Relaxed structures from a DFT study of F on O's site in In2O3 (Ia-3)

They can include metastable forms and reference structures, such as a clean host or a free molecule. Learned potentials proposed many of the starting structures, and made any amorphous part.

A periodic cell (FIn32O47, charge +1), relaxed in r2SCAN:
80
Lattice="0 0 -10.1568 0 10.1568 0 10.1568 0 0" pbc="T T T"
In 7.603 2.195 -10.152
In 5.077 5.077 -10.156
In 7.615 7.267 -10.152
In 5.096 10.145 -10.151
In 10.154 5.093 -10.141
In 2.557 7.948 -10.142
O 3.639 1.333 -9.211
O 6.499 3.737 -9.188
O 1.431 6.419 -9.185
O 8.742 8.813 -9.208
O 9.196 1.416 -8.824
O 0.971 3.64 -8.821
O 6.048 6.497 -8.815
O 4.116 8.729 -8.812
O 6.421 0.967 -8.739
O 3.732 4.103 -8.737
O 8.814 6.042 -8.726
O 1.34 9.202 -8.737
In 5.086 2.544 -7.985
In 0.002 7.604 -7.982
In 2.201 5.082 -7.621
In 7.274 5.071 -7.615
In 2.891 10.146 -7.629
In 7.948 10.138 -7.64
In 10.149 2.539 -7.276
In 5.078 7.606 -7.276
O 4.145 1.402 -6.459
O 8.814 4.098 -6.487
O 3.737 6.042 -6.499
O 9.155 8.684 -6.455
O 6.415 9.182 -6.506
O 1.361 0.972 -6.447
O 6.043 3.644 -6.419
O 0.971 6.508 -6.418
O 8.748 1.317 -6.044
O 1.422 3.734 -6.045
O 6.504 6.412 -6.049
O 3.645 8.814 -6.046
In 2.641 2.245 -5.185
In 10.137 10.064 -5.177
In 7.613 2.868 -5.08
In 5.092 5.085 -5.077
In 10.153 5.088 -5.078
In 2.541 7.277 -5.079
In 7.599 7.948 -5.08
In 5.073 10.141 -5.083
O 6.47 1.339 -4.114
O 3.659 3.748 -4.113
O 8.73 6.419 -4.104
O 1.421 8.878 -4.106
F 0.919 1.483 -3.781
O 3.652 0.996 -3.69
O 9.219 3.622 -3.724
O 6.434 4.102 -3.656
O 1.34 6.075 -3.655
O 4.112 6.509 -3.738
O 6.046 8.734 -3.737
O 8.828 9.206 -3.677
In 5.075 2.546 -2.879
In 10.147 7.623 -2.876
In 7.27 0.002 -2.549
In 2.882 5.096 -2.538
In 7.956 5.086 -2.538
In 2.256 10.092 -2.51
In 5.1 7.6 -2.194
In 10.104 2.603 -2.107
O 8.82 0.983 -1.441
O 4.102 3.658 -1.351
O 1.335 4.125 -1.42
O 6.421 6.04 -1.421
O 3.773 9.168 -1.414
O 6.043 1.42 -1.348
O 9.191 6.506 -1.339
O 0.988 8.726 -1.341
O 1.421 1.349 -1.082
O 3.658 6.418 -0.969
O 6.522 8.815 -0.976
O 8.7 3.767 -0.936
In 2.542 2.883 -0.016
In 0.001 10.152 -0.018

A periodic cell (FIn64O95, charge +1), relaxed in r2SCAN:
160
Lattice="-10.1568 -10.1568 0 -10.1568 0 -10.1568 0 -10.1568 -10.1568" pbc="T T T"
O -11.579 -11.494 -19.358
O -14.27 -13.808 -18.976
O -16.58 -16.206 -18.891
In -13.043 -15.232 -17.776
In -12.37 -10.162 -17.795
In -15.241 -12.696 -17.434
In -10.16 -7.617 -17.436
O -16.58 -14.267 -16.659
O -13.901 -11.12 -16.664
O -16.164 -18.91 -16.608
O -14.277 -16.657 -16.578
O -11.158 -11.62 -16.609
O -8.787 -9.185 -16.604
O -18.887 -16.583 -16.206
O -13.815 -13.891 -16.211
O -11.556 -8.836 -16.2
In -10.169 -10.243 -15.332
In -7.515 -7.911 -15.342
In -12.704 -17.429 -15.241
In -15.227 -15.22 -15.235
In -10.161 -15.222 -15.241
In -17.778 -13.035 -15.237
In -12.717 -12.356 -15.236
O -13.845 -18.969 -14.268
O -16.655 -16.566 -14.271
O -11.585 -13.879 -14.265
O -8.729 -11.433 -14.265
O -13.81 -8.814 -14.275
O -11.129 -16.65 -13.902
O -16.204 -13.803 -13.896
O -14.263 -11.575 -13.897
F -9.244 -8.665 -13.941
O -11.097 -6.535 -13.878
O -13.896 -16.201 -13.813
O -18.975 -14.267 -13.812
O -8.815 -14.229 -13.814
O -11.479 -11.1 -13.834
O -6.504 -9.161 -13.846
In -15.239 -17.764 -13.037
In -10.168 -12.687 -13.036
In -17.431 -15.218 -12.697
In -12.354 -15.231 -12.697
In -7.903 -10.216 -12.669
In -2.886 -10.155 -12.699
In -13.041 -10.15 -12.707
In -12.358 -5.068 -12.7
In -10.158 -17.767 -12.361
In -15.233 -12.691 -12.354
In -5.061 -12.712 -12.356
In -10.208 -7.554 -12.265
O -11.506 -19.335 -11.587
O -8.818 -16.195 -11.588
O -13.895 -14.262 -11.585
O -16.575 -11.121 -11.588
O -6.388 -11.143 -11.574
O -11.487 -9.175 -11.598
O -8.822 -6.035 -11.578
O -11.125 -13.803 -11.498
O -19.344 -11.576 -11.498
O -9.169 -11.583 -11.505
O -14.26 -8.728 -11.503
O -4.123 -8.732 -11.504
O -6.058 -6.494 -11.509
O -11.123 -3.652 -11.501
O -8.732 -8.806 -11.238
O -11.582 -16.571 -11.13
O -16.66 -13.889 -11.127
O -6.502 -13.896 -11.13
O -13.8 -11.491 -11.135
O -3.647 -11.498 -11.129
O -11.614 -6.39 -11.095
In -7.62 -17.429 -10.164
In -15.235 -15.229 -10.16
In -10.16 -15.235 -10.159
In -5.082 -15.235 -10.158
In -12.697 -13.039 -10.157
In -17.773 -12.344 -10.163
In -15.233 -10.158 -10.166
In -10.153 -10.161 -10.171
In -2.543 -7.952 -10.165
In -7.615 -7.271 -10.169
In -12.697 -2.882 -10.159
In -7.604 -12.366 -10.143
In -5.066 -10.16 -10.149
In -12.709 -7.964 -10.15
In -10.157 -5.059 -10.145
O -8.736 -13.892 -9.19
O -11.575 -11.497 -9.199
O -16.66 -8.816 -9.193
O -6.52 -8.818 -9.21
O -13.812 -6.416 -9.189
O -3.657 -6.417 -9.193
O -8.724 -3.732 -9.188
O -9.188 -16.66 -8.812
O -14.262 -13.812 -8.818
O -16.199 -11.585 -8.822
O -6.047 -11.576 -8.814
O -11.115 -8.734 -8.835
O -0.973 -8.732 -8.812
O -9.187 -6.508 -8.83
O -11.497 -14.269 -8.73
O -8.814 -11.119 -8.75
O -13.89 -9.193 -8.739
O -3.743 -9.177 -8.738
O -6.422 -6.045 -8.741
O -11.5 -4.105 -8.732
O -8.82 -0.955 -8.725
In -10.159 -12.695 -7.965
In -15.222 -7.611 -7.984
In -5.087 -7.611 -7.968
In -10.154 -2.545 -7.982
In -7.96 -15.226 -7.627
In -17.42 -10.167 -7.632
In -12.349 -10.161 -7.624
In -7.281 -10.151 -7.62
In -7.957 -5.077 -7.618
In -2.881 -5.082 -7.618
In -10.161 -7.613 -7.279
In -5.074 -2.546 -7.28
O -13.893 -11.133 -6.51
O -8.823 -9.182 -6.508
O -1.338 -6.059 -6.49
O -11.502 -6.043 -6.507
O -6.416 -4.109 -6.506
O -9.191 -13.816 -6.422
O -11.124 -11.582 -6.425
O -6.054 -8.727 -6.431
O -4.104 -6.509 -6.423
O -9.184 -3.635 -6.419
O -6.509 -11.495 -6.052
O -11.592 -8.814 -6.054
O -8.738 -6.409 -6.052
O -3.65 -3.742 -6.049
O -6.507 -1.34 -6.048
In -10.156 -15.233 -5.077
In -12.694 -12.356 -5.085
In -10.16 -10.153 -5.082
In -5.086 -10.151 -5.085
In -7.622 -7.954 -5.084
In -2.537 -7.284 -5.082
In -5.074 -5.081 -5.084
In -7.611 -2.878 -5.081
In -5.076 -0.016 -5.082
O -8.736 -11.495 -4.112
O -6.502 -6.412 -4.114
O -1.423 -3.746 -4.111
O -11.505 -11.126 -3.66
O -6.42 -9.18 -3.659
O -9.191 -8.727 -3.744
O -3.722 -6.05 -3.661
O -6.045 -3.651 -3.742
O -4.115 -1.423 -3.74
In -10.157 -12.69 -2.883
In -5.078 -7.613 -2.887
In -7.962 -10.151 -2.545
In -7.276 -5.073 -2.545
O -3.736 -4.112 -1.423
O -6.048 -6.501 -1.346
O -8.737 -8.809 -0.975
In -10.16 -10.149 -0.01

A periodic cell (FIn32O47, charge +1), relaxed in HSE06:
80
Lattice="0 0 -10.1568 0 10.1568 0 10.1568 0 0" pbc="T T T"
In 7.603 2.193 -10.152
In 7.616 7.271 -10.155
In 10.155 5.094 -10.14
In 2.554 7.947 -10.142
O 3.641 1.334 -9.207
O 6.497 3.734 -9.186
O 1.428 6.42 -9.179
O 8.743 8.813 -9.202
O 9.194 1.415 -8.822
O 0.972 3.644 -8.818
O 6.052 6.495 -8.815
O 4.112 8.731 -8.813
O 6.42 0.968 -8.744
O 3.732 4.102 -8.741
O 8.812 6.046 -8.729
O 1.341 9.198 -8.739
In 5.086 2.546 -7.985
In 0.002 7.604 -7.979
In 2.203 5.08 -7.621
In 7.275 5.07 -7.614
In 2.888 10.145 -7.63
In 7.948 10.142 -7.64
In 10.152 2.536 -7.274
In 5.079 7.606 -7.278
O 4.141 1.401 -6.46
O 8.816 4.094 -6.484
O 3.737 6.046 -6.499
O 9.156 8.69 -6.454
O 6.418 9.178 -6.505
O 1.364 0.971 -6.444
O 6.049 3.645 -6.421
O 0.973 6.503 -6.417
O 6.502 6.413 -6.052
O 8.75 1.317 -6.048
O 1.425 3.73 -6.05
O 3.649 8.813 -6.049
In 2.641 2.242 -5.185
In 10.138 10.066 -5.174
In 7.617 2.867 -5.077
In 0.002 5.082 -5.074
In 5.092 5.084 -5.08
In 2.543 7.277 -5.08
In 7.6 7.946 -5.079
In 5.075 10.141 -5.085
O 6.466 1.34 -4.113
O 3.665 3.744 -4.115
O 8.735 6.418 -4.103
O 1.42 8.878 -4.103
F 0.908 1.49 -3.78
O 3.649 0.995 -3.693
O 9.214 3.628 -3.717
O 6.436 4.1 -3.659
O 1.344 6.08 -3.657
O 4.11 6.504 -3.737
O 6.049 8.737 -3.737
O 8.826 9.2 -3.68
In 5.074 2.546 -2.881
In 10.147 7.624 -2.875
In 7.273 0.002 -2.549
In 2.881 5.092 -2.541
In 7.955 5.088 -2.539
In 2.251 10.097 -2.509
In 5.098 7.602 -2.195
In 10.103 2.605 -2.104
O 8.818 0.986 -1.435
O 6.046 1.418 -1.352
O 4.099 3.66 -1.352
O 1.336 4.123 -1.413
O 6.421 6.045 -1.42
O 3.767 9.166 -1.415
O 9.188 6.504 -1.341
O 0.99 8.729 -1.341
O 1.416 1.352 -1.082
O 3.658 6.418 -0.971
O 6.516 8.815 -0.979
O 8.703 3.765 -0.937
In 2.543 2.881 -0.013
In 5.077 5.078 0.001
In 5.092 10.148 0.001
In 0 10.152 -0.015

A periodic cell (FIn32O47, net moment 1 μB), relaxed in HSE06:
80
Lattice="0 0 -10.1568 0 10.1568 0 10.1568 0 0" pbc="T T T"
In 7.601 2.195 -10.153
In 5.093 10.148 -10.155
In 10.153 5.095 -10.144
In 2.554 7.947 -10.145
O 3.639 1.335 -9.212
O 6.495 3.738 -9.189
O 1.428 6.42 -9.183
O 8.741 8.813 -9.204
O 9.191 1.416 -8.825
O 0.972 3.645 -8.823
O 6.049 6.496 -8.817
O 4.112 8.732 -8.816
O 6.419 0.971 -8.744
O 3.732 4.102 -8.742
O 8.811 6.047 -8.732
O 1.34 9.198 -8.74
In 5.085 2.546 -7.987
In 0.001 7.605 -7.982
In 2.201 5.082 -7.624
In 7.274 5.073 -7.618
In 2.888 10.148 -7.632
In 7.945 10.143 -7.641
In 10.149 2.54 -7.28
In 5.077 7.609 -7.28
O 4.142 1.402 -6.462
O 8.813 4.096 -6.489
O 3.735 6.048 -6.501
O 9.15 8.688 -6.457
O 6.414 9.18 -6.506
O 1.361 0.976 -6.448
O 6.046 3.649 -6.424
O 0.972 6.506 -6.421
O 1.422 3.735 -6.051
O 6.5 6.414 -6.056
O 3.646 8.815 -6.052
O 8.748 1.319 -6.05
In 2.644 2.248 -5.191
In 10.134 10.063 -5.18
In 7.612 2.869 -5.081
In 5.09 5.086 -5.081
In 10.155 5.087 -5.08
In 2.54 7.28 -5.082
In 7.598 7.947 -5.082
In 5.074 10.144 -5.087
O 6.468 1.34 -4.113
O 3.662 3.748 -4.114
O 8.731 6.42 -4.105
O 1.418 8.881 -4.104
F 0.912 1.494 -3.785
O 3.65 0.998 -3.696
O 9.211 3.631 -3.722
O 6.432 4.102 -3.662
O 1.341 6.08 -3.659
O 4.107 6.507 -3.74
O 6.047 8.737 -3.74
O 8.826 9.202 -3.681
In 5.073 2.547 -2.882
In 10.147 7.624 -2.876
In 7.271 0.003 -2.55
In 2.88 5.095 -2.542
In 7.952 5.089 -2.541
In 2.258 10.093 -2.508
In 5.097 7.602 -2.198
In 10.1 2.608 -2.107
O 8.817 0.987 -1.437
O 6.044 1.419 -1.352
O 4.098 3.66 -1.354
O 1.334 4.126 -1.417
O 6.419 6.045 -1.422
O 3.77 9.166 -1.414
O 9.186 6.506 -1.342
O 0.989 8.729 -1.341
O 1.416 1.351 -1.087
O 3.66 6.419 -0.973
O 6.516 8.815 -0.98
O 8.7 3.767 -0.941
In 2.54 2.882 -0.017
In 5.076 5.078 -0.003
In 7.614 7.27 0
In 10.155 10.153 -0.017

A periodic cell (FIn32O47, charge +1), relaxed in DD-RSH-CAM:
80
Lattice="0 0 -10.1568 0 10.1568 0 10.1568 0 0" pbc="T T T"
In 7.602 2.192 -10.151
In 10.155 5.095 -10.14
In 2.554 7.947 -10.143
O 3.647 1.339 -9.204
O 6.49 3.73 -9.184
O 1.421 6.425 -9.177
O 8.748 8.808 -9.199
O 6.423 0.969 -8.751
O 9.192 1.409 -8.818
O 0.975 3.651 -8.814
O 6.054 6.489 -8.812
O 4.109 8.737 -8.81
O 3.729 4.1 -8.747
O 8.808 6.048 -8.736
O 1.345 9.195 -8.745
In 5.086 2.546 -7.985
In 0 7.604 -7.979
In 2.202 5.081 -7.622
In 7.273 5.071 -7.615
In 2.891 10.145 -7.63
In 7.949 10.142 -7.641
In 10.153 2.537 -7.272
In 5.079 7.606 -7.278
O 4.135 1.398 -6.462
O 8.812 4.093 -6.478
O 3.734 6.048 -6.494
O 9.157 8.7 -6.457
O 6.422 9.176 -6.5
O 1.367 0.97 -6.437
O 6.052 3.652 -6.425
O 0.976 6.496 -6.421
O 8.756 1.322 -6.05
O 1.422 3.725 -6.053
O 6.495 6.417 -6.054
O 3.656 8.809 -6.051
In 2.639 2.239 -5.183
In 10.135 10.069 -5.171
In 7.616 2.87 -5.077
In 0.004 5.08 -5.074
In 5.092 5.084 -5.081
In 2.545 7.275 -5.081
In 7.6 7.947 -5.081
In 5.077 10.142 -5.087
O 6.461 1.344 -4.111
O 3.672 3.739 -4.115
O 8.742 6.421 -4.102
O 1.412 8.875 -4.1
F 0.91 1.48 -3.772
O 3.645 0.994 -3.698
O 9.213 3.635 -3.71
O 6.44 4.1 -3.666
O 1.35 6.082 -3.664
O 4.108 6.497 -3.733
O 6.051 8.743 -3.734
O 8.822 9.196 -3.686
In 5.075 2.547 -2.882
In 10.148 7.622 -2.876
In 7.271 0.002 -2.549
In 2.884 5.091 -2.541
In 7.956 5.088 -2.538
In 2.25 10.096 -2.507
In 5.096 7.603 -2.194
In 10.103 2.605 -2.103
O 8.814 0.989 -1.428
O 6.048 1.413 -1.356
O 4.098 3.666 -1.357
O 1.339 4.12 -1.407
O 6.425 6.049 -1.415
O 3.761 9.164 -1.409
O 9.186 6.498 -1.345
O 0.991 8.736 -1.345
O 1.409 1.355 -1.083
O 3.664 6.421 -0.974
O 6.508 8.811 -0.981
O 8.71 3.76 -0.939
In 2.544 2.884 -0.013
In 5.078 5.078 0
In 7.615 7.27 0.001
In 5.09 10.148 0
In 10.154 10.15 -0.014

A periodic cell (FIn32O47, net moment 1 μB), relaxed in DD-RSH-CAM:
80
Lattice="0 0 -10.1568 0 10.1568 0 10.1568 0 0" pbc="T T T"
In 7.6 2.195 -10.153
In 5.091 10.148 -10.156
In 10.153 5.096 -10.144
In 2.554 7.947 -10.145
O 3.645 1.34 -9.209
O 6.488 3.734 -9.187
O 1.42 6.425 -9.18
O 8.746 8.808 -9.201
O 6.422 0.972 -8.751
O 9.189 1.411 -8.821
O 0.974 3.652 -8.819
O 6.051 6.49 -8.814
O 4.108 8.738 -8.813
O 3.73 4.101 -8.747
O 8.808 6.05 -8.739
O 1.345 9.196 -8.746
In 5.085 2.545 -7.987
In -0.001 7.605 -7.981
In 2.2 5.083 -7.625
In 7.273 5.074 -7.619
In 2.891 10.148 -7.631
In 7.946 10.143 -7.642
In 10.149 2.541 -7.279
In 5.077 7.609 -7.28
O 4.136 1.4 -6.465
O 8.809 4.094 -6.483
O 3.732 6.05 -6.496
O 9.151 8.698 -6.46
O 6.419 9.177 -6.501
O 1.363 0.976 -6.44
O 6.049 3.656 -6.429
O 0.974 6.499 -6.425
O 8.754 1.324 -6.053
O 1.419 3.729 -6.054
O 6.493 6.418 -6.058
O 3.653 8.811 -6.053
In 2.642 2.246 -5.189
In 10.131 10.066 -5.178
In 7.612 2.871 -5.081
In -0.001 5.085 -5.08
In 5.09 5.087 -5.082
In 2.541 7.278 -5.083
In 7.599 7.948 -5.085
In 5.075 10.145 -5.09
O 6.463 1.345 -4.111
O 3.669 3.743 -4.115
O 8.738 6.423 -4.104
O 1.411 8.879 -4.101
F 0.914 1.485 -3.777
O 3.646 0.997 -3.701
O 9.21 3.638 -3.716
O 6.437 4.101 -3.669
O 1.346 6.082 -3.666
O 4.106 6.5 -3.736
O 6.049 8.743 -3.737
O 8.821 9.197 -3.686
In 5.075 2.548 -2.884
In 10.148 7.622 -2.877
In 7.269 0.003 -2.55
In 2.882 5.093 -2.542
In 7.952 5.09 -2.54
In 2.257 10.092 -2.506
In 5.095 7.604 -2.198
In 10.1 2.608 -2.105
O 8.812 0.99 -1.43
O 6.046 1.413 -1.356
O 4.097 3.666 -1.358
O 1.337 4.123 -1.411
O 6.422 6.05 -1.418
O 3.764 9.164 -1.408
O 9.184 6.5 -1.347
O 0.99 8.736 -1.345
O 1.409 1.354 -1.088
O 3.666 6.422 -0.976
O 6.508 8.811 -0.983
O 8.707 3.762 -0.943
In 2.542 2.885 -0.017
In 5.077 5.078 -0.004
In 7.613 7.269 0
In 10.153 10.151 -0.015
